Relaxed structures from a DFT study of 2H-WS2 (P63/mmc) with Cl on 1.56% of the S sites (5.7×10²⁰ cm⁻³); bulk layered crystal, periodic array of neutral dopants, at the undoped r2SCAN+rVV10 lattice

They can include metastable forms, forms that only their symmetry keeps from distorting, and reference structures, such as a clean host or a free molecule. Many lattices were held, and may come from another functional.

A doped cell (1 Cl, 63 S and 32 W atoms, net moment 0.1 μB), relaxed in r2SCAN+rVV10 on the undoped crystal's lattice:
96
Lattice="0 0 12.4942 6.341 10.9829 0 -6.341 10.9829 0" pbc="T T T"
S 0 3.661 1.557
S -1.585 6.407 1.557
S 1.585 6.407 1.557
S -3.17 9.153 1.556
S 0 9.153 1.557
S 3.17 9.153 1.556
S -4.756 11.898 1.557
S -1.585 11.898 1.557
S 1.585 11.898 1.557
S 4.756 11.898 1.557
S -3.171 14.643 1.557
S 0 14.643 1.556
S 3.171 14.643 1.557
S -1.586 17.389 1.554
S 1.586 17.389 1.554
S 0 20.136 1.554
W 0 1.831 3.124
W -1.585 4.576 3.124
W 1.585 4.576 3.124
W -3.171 7.322 3.122
W 0 7.323 3.124
W 3.171 7.322 3.122
W -4.755 10.067 3.122
W -1.585 10.068 3.124
W 1.585 10.068 3.124
W 4.755 10.067 3.122
W -3.17 12.813 3.124
W 0 12.813 3.124
W 3.17 12.813 3.124
W -1.585 15.559 3.122
W 1.585 15.559 3.122
W 0 18.305 3.12
S 0 3.661 4.691
S -1.585 6.407 4.69
S 1.585 6.407 4.69
S -3.171 9.152 4.69
S 0 9.152 4.691
S 3.171 9.152 4.69
S -4.755 11.898 4.69
S -1.585 11.898 4.691
S 1.585 11.898 4.691
S 4.755 11.898 4.69
S -3.17 14.644 4.69
S 0 14.644 4.69
S 3.17 14.644 4.69
S -1.585 17.389 4.688
S 1.585 17.389 4.688
S 0 20.135 4.688
Cl 0 18.305 7.699
S 0 1.834 7.803
S -1.582 4.575 7.803
S 1.582 4.575 7.803
S -3.161 7.32 7.799
S 0 7.324 7.806
S 3.161 7.32 7.799
S -4.753 10.077 7.799
S -1.591 10.065 7.81
S 1.591 10.065 7.81
S 4.753 10.077 7.799
S -3.169 12.812 7.806
S 0 12.819 7.81
S 3.169 12.812 7.806
S -1.592 15.552 7.799
S 1.592 15.552 7.799
W 0 3.661 9.371
W -1.586 6.405 9.371
W 1.586 6.405 9.371
W -3.185 9.144 9.373
W 3.185 9.144 9.373
W 0 9.153 9.374
W -4.757 11.898 9.371
W -1.585 11.898 9.374
W 1.585 11.898 9.374
W 4.757 11.898 9.371
W -3.171 14.645 9.371
W 3.171 14.645 9.371
W 0 14.66 9.373
W -1.618 17.371 9.374
W 1.618 17.371 9.374
W 0 20.173 9.374
S 0 1.832 10.94
S -1.584 4.575 10.94
S 1.584 4.575 10.94
S -3.171 7.311 10.945
S 0 7.32 10.94
S 3.171 7.311 10.945
S -4.765 10.072 10.945
S -1.592 10.064 10.938
S 1.592 10.064 10.938
S 4.765 10.072 10.945
S -3.172 12.814 10.94
S 0 12.821 10.938
S 3.172 12.814 10.94
S -1.594 15.565 10.945
S 1.594 15.565 10.945
S 0 18.305 10.892
